Relaxed structures: Co4PdPt3

Shear strain was applied to Co4PdPt3 between [100] and [010]. The strain is the decrease of the right angle between them, in hundredths of a radian. Indices refer to the conventional cell of the ordered crystal (Cm). Only the atoms relaxed in the strained cells.

Co4PdPt3 (Cm), +0.75% shear strain between [100] and [010], spin-polarized, relaxed in PBEsol (VASP):
8
Lattice="2.6361 -4.0027 -0.0004 -2.6662 -4.0226 0.0004 1.3269 0.005 -4.8418" pbc="T T T"
Co 1.297 -7.017 -4.21
Co 1.321 -3.004 -4.226
Pt -0.017 -5.018 -3.197
Pt 2.634 -5.003 -3.198
Pd 1.314 -3.005 -1.664
Pt -1.338 -3.014 -1.635
Co -0.02 -5.017 -0.619
Co -0.004 -1.001 -0.619

Co4PdPt3 (Cm), +1.5% shear strain between [100] and [010], spin-polarized, relaxed in PBEsol (VASP):
8
Lattice="2.6211 -3.9927 -0.0004 -2.6813 -4.0325 0.0004 1.3269 0.01 -4.8418" pbc="T T T"
Co 1.271 -7.012 -4.21
Co 1.31 -2.999 -4.226
Pt -0.036 -5.019 -3.197
Pt 2.615 -4.993 -3.198
Pd 1.303 -3 -1.664
Pt -1.349 -3.019 -1.635
Co -0.039 -5.018 -0.618
Co -0.008 -1.001 -0.619

Co4PdPt3 (Cm), +2.25% shear strain between [100] and [010], spin-polarized, relaxed in PBEsol (VASP):
8
Lattice="2.606 -3.9828 -0.0004 -2.6963 -4.0425 0.0004 1.3269 0.0149 -4.8418" pbc="T T T"
Co 1.244 -7.008 -4.211
Co 1.299 -2.994 -4.227
Pt -0.055 -5.019 -3.196
Pt 2.597 -4.983 -3.198
Pd 1.291 -2.995 -1.664
Pt -1.361 -3.024 -1.636
Co -0.058 -5.017 -0.617
Co -0.011 -1.001 -0.619
